Relaxed structures: Rh6SnPb

The Pb and Sn atoms of Rh6SnPb were arranged in different patterns on the sites that they share. All patterns used one cell of 24 atoms with 6 of these sites, and the atoms and the lattice relaxed.

Rh6SnPb (C2/m), Cmmm order, relaxed in r2SCAN:
{"group": "C2/m", "cell": {"a": 5.691, "b": 7.615, "c": 5.703, "beta": 90.01}, "sites": [["Pb", "2b", 0, 0.5, 0], ["Rh", "2a", 0, 0, 0], ["Rh", "2d", 0, 0.5, 0.5], ["Rh", "8j", 0.25, 0.2501, 0.256], ["Sn", "2c", 0, 0, 0.5]]}

Rh6SnPb (C2/m), Cmmm order, relaxed in PBEsol:
{"group": "C2/m", "cell": {"a": 5.653, "b": 7.597, "c": 5.661, "beta": 90.01}, "sites": [["Pb", "2b", 0, 0.5, 0], ["Rh", "2a", 0, 0, 0], ["Rh", "2d", 0, 0.5, 0.5], ["Rh", "8j", 0.25, 0.25, 0.2553], ["Sn", "2c", 0, 0, 0.5]]}

Rh6SnPb (C2/m), C2/m order, relaxed in PBEsol:
{"group": "C2/m", "cell": {"a": 12.629, "b": 7.608, "c": 8.001, "beta": 108.39}, "sites": [["Pb", "2c", 0, 0, 0.5], ["Pb", "4i", 0.1674, 0.5, 0.3351], ["Rh", "2b", 0, 0.5, 0], ["Rh", "2d", 0, 0.5, 0.5], ["Rh", "4i", 0.166, 0, 0.3258], ["Rh", "4i", 0.1671, 0, 0.8404], ["Rh", "8j", 0.0021, 0.25, 0.7546], ["Rh", "8j", 0.1665, 0.2498, 0.0806], ["Rh", "8j", 0.1669, 0.2512, 0.5872], ["Sn", "2a", 0, 0, 0], ["Sn", "4i", 0.1662, 0.5, 0.8324]]}

Rh6SnPb (Cm), relaxed in PBEsol:
{"group": "Cm", "cell": {"a": 12.637, "b": 7.61, "c": 7.993, "beta": 108.4}, "sites": [["Pb", "2a", 0.0008, 0.5, 0.0004], ["Pb", "2a", 0.3326, 0.5, 0.1657], ["Pb", "2a", 0.3336, 0.5, 0.6673], ["Rh", "2a", 0.0023, 0, 0.0013], ["Rh", "2a", 0.0025, 0, 0.501], ["Rh", "2a", 0.1652, 0.5, 0.8289], ["Rh", "2a", 0.1656, 0.5, 0.3366], ["Rh", "2a", 0.3318, 0, 0.6627], ["Rh", "2a", 0.3325, 0, 0.1695], ["Rh", "4b", 0.0011, 0.2502, 0.7475], ["Rh", "4b", 0.0015, 0.25, 0.2539], ["Rh", "4b", 0.1654, 0.2461, 0.5824], ["Rh", "4b", 0.167, 0.2451, 0.0839], ["Rh", "4b", 0.3314, 0.2457, 0.9154], ["Rh", "4b", 0.3336, 0.2455, 0.4169], ["Sn", "2a", 0.0006, 0.5, 0.5003], ["Sn", "2a", 0.1662, 0, 0.3326], ["Sn", "2a", 0.1662, 0, 0.8336]]}
